Computed properties of Sn2GeSi21 (Cm)

This crystal was built from SnSi7 (Cm; itself made from Si by substitution) by replacing 33.3% of the Sn by Ge in an ordered pattern.

How was it computed?
PBEsol: plane-wave DFT (VASP), gave the structure
PBE0@PBE: hybrid DFT (GPAW), at the PBEsol geometry
PET-OMat-S: machine-learned potential, relaxed for itself

Computing times, on virtual CPUs of a shared server
Method | k-points | One run
PBEsol (VASP) | 3×2×2 | not given
SCAN (GPAW) | 3×2×2 | 8.6 min on 6 CPUs
PBE0@PBE (GPAW) | 2×1×1 | 49 s on 4 CPUs
PET-OMat-S | n/a | under 1 s on 1 CPU
One run is the wall time to compute the 24-atom cell from scratch, at fixed geometry with those k-points, plus any analysis of its bands, orbitals and charges, which differs between methods.

The PBE0@PBE k-mesh misses a band edge, which was reached by a step of 0.31 eV along the PBEsol bands.

Where are the atoms?
Monoclinic, Cm (No. 8), with a = 14.519 Å, b = 11.696 Å, c = 6.738 Å, β = 117.5°
Si 2a (0.6285, 0, 0.299), 4b (0.1339, 0.1656, 0.299), 4b (0.3853, 0.1646, 0.884), 2a (0.8858, 0, 0.882), 2a (0.4442, 0, 0.114), 4b (0.4502, 0.3333, 0.097), 4b (0.1988, 0.1678, 0.697), 2a (0.6997, 0, 0.697), 4b (0.1366, 0.3348, 0.802), 2a (0.1427, 0, 0.810), 4b (0.4532, 0.1572, 0.630), 2a (0.9602, 0, 0.643), 2a (0.1980, 0, 0.200), 4b (0.1862, 0.3346, 0.188)
Ge 2a (0.3843, 0, 0.388)
Sn 4b (0.3841, 0.3315, 0.386)

What does the calculation predict?
Band gap (eV): PBEsol gives 0.15, PBE0@PBE gives 1.57
Formation energy (eV/atom): PBEsol gives 0.062, PET-OMat-S gives 0.061
Volume per atom (Å³): PBEsol gives 21.14, PET-OMat-S gives 21.63
Bulk modulus (GPa): PET-OMat-S gives 79

The tight-binding model GFN1-xTB has no result, as it failed a test of convergence.

What is known of its stability?
At 0 K, PET-OMat-S finds no imaginary vibration in a supercell of 48 atoms. In PBEsol it is unstable against its elements.